Crystal record: YLiO2 (R-3m)

This crystal was modelled from YCuO2 (R-3m) by replacing Cu by Li.

The geometry is from HSE06 (VASP, 520 eV cutoff) under symmetry constraints. Single-point runs followed with RPA@r2SCAN (VASP). Values from r2SCAN (VASP) follow a separate relaxation.

Computing times, on virtual CPUs of a shared AMD EPYC server
Method | k-points | One run
HSE06 (VASP) | 4×4×4 | 3.7 min on 4 CPUs
r2SCAN (VASP) | 9×9×9 | 3.4 min on 1 CPU
DD-RSH-CAM (VASP) | 5×5×5 | 6.4 min on 8 CPUs
RPA@r2SCAN (VASP) | n/a | 29 min on 8 CPUs
HSE06+BSE (VASP) | 8×8×8 | 23 min on 16 CPUs
One run is the wall time to compute the 4-atom cell from scratch, at fixed geometry with those k-points, plus any analysis of its bands, orbitals and charges, which differs between methods. One run of DD-RSH-CAM (VASP) leaves out the run for its permittivity. Semilocal runs correct the energies, forces and stresses of HSE06 (VASP) for a coarse k-mesh, and a single run's time leaves them out. The time of a method with +BSE in its name includes its semilocal bands and screening, but not the run whose gap it borrows. The RPA's time for a cell covers about twenty starts of its program, on the primitive cell and several k-meshes, which count as one run.

A machine-learned potential finds that this structure, once disturbed, distorts and gains at least 39 meV per atom. The RPA's numerical error is about 5 meV per atom in a crystal with a clear gap and 15 in one without, or at times three times that, so it doesn't resolve smaller differences. Optical values are for the mean permittivity over polarisations, from direct transitions, broadened by 0.1 eV or more, and lack excitons, local fields and phonons. They have a k-mesh of their own (18×18×18), which can leave them a few per cent off. For HSE06 they come from its own bands, often on a coarser mesh. The onset of absorption is not the band gap. In tests on known crystals, it was typically 23% too low in PBEsol and 8% too low in r2SCAN, but 9% too high with the hybrid HSE06. The HSE06 k-mesh is coarse, which can put its gap about 0.1 eV off.

Band gap (eV): HSE06 gives 4.90, r2SCAN gives 3.90
Formation energy (eV/atom): HSE06 gives −3.007, r2SCAN gives −3.121, RPA@r2SCAN gives −3.106
Volume per atom (Å³): HSE06 gives 14.91, r2SCAN gives 15.04
Onset of strong absorption (10 per μm), in eV: HSE06 gives 5.86, r2SCAN gives 4.84

In HSE06 the gap is indirect; the valence edge is mainly O p; the conduction edge is mainly Y s and O s. The hybrid DD-RSH-CAM in the program VASP disagrees on the band gap, giving 6.49 eV. Excitons were added by the Bethe-Salpeter equation (HSE06+BSE, in VASP), on r2SCAN bands moved rigidly to the gap of HSE06. In tests, such excitons' binding energies lay 10 to 90% above those of published calculations. The ions are held still. In a polar crystal their screening weakens the real binding, at times severalfold if it is well under 1 eV. The equation's k-mesh and limited bands can put its refractive index 5% off, or 10% near the absorption edge. HSE06's gap is often 1 to 3 eV too narrow in a wide-gap crystal, and about 1 eV in a thin film, which puts the excitons too low by as much, and an index up to 15% too high. In HSE06+BSE, the lowest direct exciton's binding energy is 0.69 eV, the lowest bright exciton's energy is 4.29 eV, the onset of strong absorption is 4.12 eV and the mean refractive index at 589 nm is 1.94. The binding energy counts from the smallest direct gap, and that exciton is bright.

A sample of this composition has been made, with a cell that fits P21/c (Stewner et al., 1971).

At 0 K, PBEsol in the program VASP finds almost no stiffness against one strain.

data_YLiO2
_symmetry_space_group_name_H-M 'R-3m'
_symmetry_Int_Tables_number 166
_cell_length_a 3.464
_cell_length_b 3.464
_cell_length_c 17.219
_cell_angle_alpha 90
_cell_angle_beta 90
_cell_angle_gamma 120
loop_
_atom_site_label
_atom_site_fract_x
_atom_site_fract_y
_atom_site_fract_z
O1 0 0 0.3972
Li1 0 0 0.5
Y1 0 0 0